Relaxed structures: Y6Zn5Al

One point defect at a time was put into Y6Zn5Al: Zn vacancy (site 3 of 3); Al-on-Y antisite (next to 1 Al and 7 Zn). The perfect cell has 36 atoms. Its lattice was held, and the atoms relaxed.

A neutral Zn vacancy (site 3 of 3) in Y6Zn5Al (Cmmm), 36-atom cell, relaxed in r2SCAN:
35
Lattice="5.045 0 -7.1627 -7.5675 -7.5803 0 -7.5675 7.5803 0" pbc="T T T"
Zn -2.521 -5.069 -7.142
Zn 0.001 -2.507 -7.15
Zn -2.521 0.013 -7.128
Y -5.051 -5.042 -5.369
Y -2.518 -2.558 -5.388
Y -7.566 -2.531 -5.385
Y -10.067 -0.004 -5.429
Y -5.075 -0.004 -5.405
Y -7.561 2.548 -5.366
Y -2.53 2.545 -5.393
Y -5.052 5.021 -5.38
Y 0.005 0.029 -5.349
Zn -10.107 -2.466 -3.584
Zn -5.028 -2.466 -3.579
Zn 0 -2.481 -3.581
Al -12.577 -0.003 -3.574
Al -7.567 0.004 -3.581
Al -2.558 -0.003 -3.589
Zn -10.099 2.468 -3.594
Zn -5.036 2.468 -3.568
Y -5.038 -5.035 -1.77
Y -2.515 -2.559 -1.783
Y -7.569 -2.531 -1.777
Y -10.06 -0.004 -1.758
Y -0.005 0.029 -1.813
Y -7.574 2.548 -1.796
Y -2.516 2.538 -1.793
Y -5.049 5.022 -1.774
Y -5.068 -0.004 -1.734
Zn -10.09 -2.529 0
Zn -12.613 0.013 -0.035
Zn -2.522 -0.004 0
Zn -10.09 2.497 0
Zn -5.046 2.512 -0.021
Zn -7.568 5.073 -0.013

A neutral Zn vacancy (site 3 of 3) in Y6Zn5Al (Cmmm), 36-atom cell, relaxed in PBEsol:
35
Lattice="4.9818 0 -7.0803 -7.4728 -7.4885 0 -7.4728 7.4885 0" pbc="T T T"
Zn -0.001 -2.479 -7.07
Zn -2.492 -5.004 -7.043
Zn -2.488 0.011 -7.038
Y -9.937 -0.006 -5.373
Y -4.993 -4.982 -5.302
Y -7.472 -2.505 -5.315
Y -2.484 -2.526 -5.329
Y -5.017 -0.004 -5.348
Y 0.006 0.037 -5.281
Y -7.465 2.513 -5.305
Y -2.496 2.513 -5.329
Y -4.992 4.961 -5.318
Zn -9.976 2.422 -3.559
Zn -9.997 -2.411 -3.543
Zn -4.948 -2.411 -3.537
Zn 0 -2.439 -3.54
Al -12.402 -0.014 -3.532
Al -7.473 0.002 -3.54
Al -2.543 -0.014 -3.548
Zn -4.97 2.422 -3.522
Y -4.976 -4.975 -1.751
Y -7.473 -2.505 -1.765
Y -2.481 -2.528 -1.762
Y -0.006 0.037 -1.799
Y -7.481 2.513 -1.775
Y -2.479 2.506 -1.779
Y -4.989 4.963 -1.751
Y -9.928 -0.004 -1.732
Y -5.009 -0.006 -1.707
Zn -9.964 -2.507 0
Zn -12.458 0.011 -0.042
Zn -2.491 -0.001 0
Zn -9.964 2.47 0
Zn -4.981 2.485 -0.038
Zn -7.472 5.009 -0.011

A neutral Al-on-Y antisite (next to 1 Al and 7 Zn) in Y6Zn5Al (Cmmm), 36-atom cell, relaxed in r2SCAN:
36
Lattice="5.045 0 -7.1627 -7.5675 -7.5803 0 -7.5675 7.5803 0" pbc="T T T"
Zn -2.578 -5.102 -7.065
Zn -5.104 -2.519 -7.123
Zn -0.006 -2.513 -7.15
Zn -7.564 -0.098 -7.132
Zn -2.564 0.037 -7.06
Zn 2.576 0.027 -7.101
Zn -4.983 2.489 -7.093
Zn 0.007 2.609 -7.124
Y -5.161 -4.921 -5.357
Y -2.487 -2.558 -5.362
Al -7.558 -2.546 -5.405
Y -9.993 -0.115 -5.449
Y -5.144 -0.102 -5.409
Y 0.004 -0.012 -5.386
Y -7.571 2.533 -5.357
Y -2.402 2.673 -5.41
Y -5.073 5.021 -5.364
Zn -2.601 -5.134 -3.653
Zn -4.977 2.449 -3.661
Al -4.973 -7.547 -3.643
Zn -7.574 -4.902 -3.629
Zn -9.968 -2.496 -3.623
Zn -5.167 -2.487 -3.56
Al -7.563 -0.175 -3.643
Al -2.612 0.045 -3.644
Zn -7.547 5.075 -3.569
Y -0.007 0.078 -1.874
Y -7.579 2.503 -1.867
Y -7.6 -2.569 -1.792
Y -2.53 -2.53 -1.786
Y -10.059 0.026 -1.777
Y -2.523 2.515 -1.783
Y -5.036 -5.079 -1.692
Y -5.074 0.049 -1.693
Y -5.01 5.041 -1.704
Zn -7.528 5.072 -0.058

A neutral Al-on-Y antisite (next to 1 Al and 7 Zn) in Y6Zn5Al (Cmmm), 36-atom cell, relaxed in PBEsol:
36
Lattice="4.9818 0 -7.0803 -7.4728 -7.4885 0 -7.4728 7.4885 0" pbc="T T T"
Zn -5.027 -2.491 -7.051
Zn -7.471 -0.088 -7.052
Zn -2.545 -5.037 -6.993
Zn -2.533 0.036 -6.98
Zn 2.546 0.03 -7.015
Zn -4.919 2.461 -7.014
Zn 0.004 2.573 -7.04
Y -9.869 -0.106 -5.382
Y -5.089 -4.867 -5.293
Al -7.466 -2.518 -5.344
Y -2.452 -2.527 -5.308
Y -5.078 -0.096 -5.346
Y 0.003 -0.019 -5.324
Y -7.474 2.51 -5.298
Y -2.382 2.633 -5.342
Y -5.014 4.963 -5.305
Al -4.912 -7.46 -3.597
Zn -2.566 -5.078 -3.608
Zn -7.478 -4.884 -3.582
Zn -9.877 -2.454 -3.571
Al -7.467 -0.151 -3.596
Al -2.577 0.039 -3.601
Zn -4.918 2.416 -3.615
Zn -5.073 -2.443 -3.507
Zn -7.448 5.023 -3.523
Y -7.505 -2.537 -1.791
Y -2.495 -2.497 -1.768
Y -9.935 0.029 -1.752
Y -0.009 0.069 -1.847
Y -7.484 2.477 -1.844
Y -2.493 2.48 -1.761
Y -4.971 -5.017 -1.676
Y -5.005 0.051 -1.672
Y -4.95 4.98 -1.686
Zn -7.439 5.009 -0.058
Zn -4.992 -2.484 -0.004
